Relaxed structures: CaMgScIn

In CaMgScIn, every Mg atom was replaced by Li or Pb. Each began in the structure of CaMgScIn, and the atoms and the lattice relaxed within its symmetry.

CaMgScIn (F-43m), relaxed in SOGGA (VASP):
{"group": "F-43m", "cell": {"a": 7.314}, "sites": [["Ca", "4a", 0, 0, 0], ["In", "4d", 0.25, 0.25, 0.75], ["Mg", "4c", 0.25, 0.25, 0.25], ["Sc", "4b", 0, 0, 0.5]]}

CaMgScIn (F-43m), relaxed in LDA (Quantum ESPRESSO):
{"group": "F-43m", "cell": {"a": 7.207}, "sites": [["Ca", "4a", 0, 0, 0], ["In", "4d", 0.25, 0.25, 0.75], ["Mg", "4c", 0.25, 0.25, 0.25], ["Sc", "4b", 0, 0, 0.5]]}

CaMgScIn (F-43m), relaxed in MS2 (VASP):
{"group": "F-43m", "cell": {"a": 7.385}, "sites": [["Ca", "4a", 0, 0, 0], ["In", "4d", 0.25, 0.25, 0.75], ["Mg", "4c", 0.25, 0.25, 0.25], ["Sc", "4b", 0, 0, 0.5]]}

CaMgScIn (F-43m), relaxed in optB88-vdW (CP2K):
{"group": "F-43m", "cell": {"a": 7.383}, "sites": [["Ca", "4a", 0, 0, 0], ["In", "4d", 0.25, 0.25, 0.75], ["Mg", "4c", 0.25, 0.25, 0.25], ["Sc", "4b", 0, 0, 0.5]]}

CaLiScIn (F-43m), relaxed in PBEsol (VASP):
{"group": "F-43m", "cell": {"a": 7.264}, "sites": [["Ca", "4a", 0, 0, 0], ["In", "4d", 0.25, 0.25, 0.75], ["Li", "4c", 0.25, 0.25, 0.25], ["Sc", "4b", 0, 0, 0.5]]}

CaLiScIn (F-43m), relaxed in SOGGA (VASP):
{"group": "F-43m", "cell": {"a": 7.26}, "sites": [["Ca", "4a", 0, 0, 0], ["In", "4d", 0.25, 0.25, 0.75], ["Li", "4c", 0.25, 0.25, 0.25], ["Sc", "4b", 0, 0, 0.5]]}

CaLiScIn (F-43m), relaxed in MS2 (VASP):
{"group": "F-43m", "cell": {"a": 7.328}, "sites": [["Ca", "4a", 0, 0, 0], ["In", "4d", 0.25, 0.25, 0.75], ["Li", "4c", 0.25, 0.25, 0.25], ["Sc", "4b", 0, 0, 0.5]]}

CaLiScIn (F-43m), relaxed in HSE06 (our DFT code):
{"group": "F-43m", "cell": {"a": 7.348}, "sites": [["Ca", "4a", 0, 0, 0], ["In", "4d", 0.25, 0.25, 0.75], ["Li", "4c", 0.25, 0.25, 0.25], ["Sc", "4b", 0, 0, 0.5]]}

CaLiScIn (F-43m), relaxed in optB88-vdW (CP2K):
{"group": "F-43m", "cell": {"a": 7.317}, "sites": [["Ca", "4a", 0, 0, 0], ["In", "4d", 0.25, 0.25, 0.75], ["Li", "4c", 0.25, 0.25, 0.25], ["Sc", "4b", 0, 0, 0.5]]}

CaPbScIn (F-43m), unstable to distortion according to a learned potential, relaxed in PBEsol (VASP):
{"group": "F-43m", "cell": {"a": 7.398}, "sites": [["Ca", "4a", 0, 0, 0], ["In", "4d", 0.25, 0.25, 0.75], ["Pb", "4c", 0.25, 0.25, 0.25], ["Sc", "4b", 0, 0, 0.5]]}

CaPbScIn (F-43m), unstable to distortion according to a learned potential, relaxed in SOGGA (VASP):
{"group": "F-43m", "cell": {"a": 7.379}, "sites": [["Ca", "4a", 0, 0, 0], ["In", "4d", 0.25, 0.25, 0.75], ["Pb", "4c", 0.25, 0.25, 0.25], ["Sc", "4b", 0, 0, 0.5]]}

CaPbScIn (F-43m), unstable to distortion according to a learned potential, relaxed in LDA (Quantum ESPRESSO):
{"group": "F-43m", "cell": {"a": 7.28}, "sites": [["Ca", "4a", 0, 0, 0], ["In", "4d", 0.25, 0.25, 0.75], ["Pb", "4c", 0.25, 0.25, 0.25], ["Sc", "4b", 0, 0, 0.5]]}

CaPbScIn (F-43m), unstable to distortion according to a learned potential, relaxed in MS2 (VASP):
{"group": "F-43m", "cell": {"a": 7.463}, "sites": [["Ca", "4a", 0, 0, 0], ["In", "4d", 0.25, 0.25, 0.75], ["Pb", "4c", 0.25, 0.25, 0.25], ["Sc", "4b", 0, 0, 0.5]]}

CaPbScIn (F-43m), unstable to distortion according to a learned potential, relaxed in HSE06 (our DFT code):
{"group": "F-43m", "cell": {"a": 7.506}, "sites": [["Ca", "4a", 0, 0, 0], ["In", "4d", 0.25, 0.25, 0.75], ["Pb", "4c", 0.25, 0.25, 0.25], ["Sc", "4b", 0, 0, 0.5]]}

CaPbScIn (F-43m), unstable to distortion according to a learned potential, relaxed in optB88-vdW (CP2K):
{"group": "F-43m", "cell": {"a": 7.531}, "sites": [["Ca", "4a", 0, 0, 0], ["In", "4d", 0.25, 0.25, 0.75], ["Pb", "4c", 0.25, 0.25, 0.25], ["Sc", "4b", 0, 0, 0.5]]}

CaLiScIn (F-43m), held on the lattice of CaMgScIn, relaxed in r2SCAN (our DFT code):
{"group": "F-43m", "cell": {"a": 7.397}, "sites": [["Ca", "4a", 0, 0, 0], ["In", "4d", 0.25, 0.25, 0.75], ["Li", "4c", 0.25, 0.25, 0.25], ["Sc", "4b", 0, 0, 0.5]]}

CaLiScIn (F-43m), held on the lattice of CaMgScIn, relaxed in PBEsol (VASP):
{"group": "F-43m", "cell": {"a": 7.321}, "sites": [["Ca", "4a", 0, 0, 0], ["In", "4d", 0.25, 0.25, 0.75], ["Li", "4c", 0.25, 0.25, 0.25], ["Sc", "4b", 0, 0, 0.5]]}

CaLiScIn (F-43m), held on the lattice of CaMgScIn, relaxed in SOGGA (VASP):
{"group": "F-43m", "cell": {"a": 7.315}, "sites": [["Ca", "4a", 0, 0, 0], ["In", "4d", 0.25, 0.25, 0.75], ["Li", "4c", 0.25, 0.25, 0.25], ["Sc", "4b", 0, 0, 0.5]]}

CaLiScIn (F-43m), held on the lattice of CaMgScIn, relaxed in MS2 (VASP):
{"group": "F-43m", "cell": {"a": 7.385}, "sites": [["Ca", "4a", 0, 0, 0], ["In", "4d", 0.25, 0.25, 0.75], ["Li", "4c", 0.25, 0.25, 0.25], ["Sc", "4b", 0, 0, 0.5]]}

CaLiScIn (F-43m), held on the lattice of CaMgScIn, relaxed in HSE06 (our DFT code):
{"group": "F-43m", "cell": {"a": 7.408}, "sites": [["Ca", "4a", 0, 0, 0], ["In", "4d", 0.25, 0.25, 0.75], ["Li", "4c", 0.25, 0.25, 0.25], ["Sc", "4b", 0, 0, 0.5]]}

CaLiScIn (F-43m), held on the lattice of CaMgScIn, relaxed in optB88-vdW (CP2K):
{"group": "F-43m", "cell": {"a": 7.383}, "sites": [["Ca", "4a", 0, 0, 0], ["In", "4d", 0.25, 0.25, 0.75], ["Li", "4c", 0.25, 0.25, 0.25], ["Sc", "4b", 0, 0, 0.5]]}
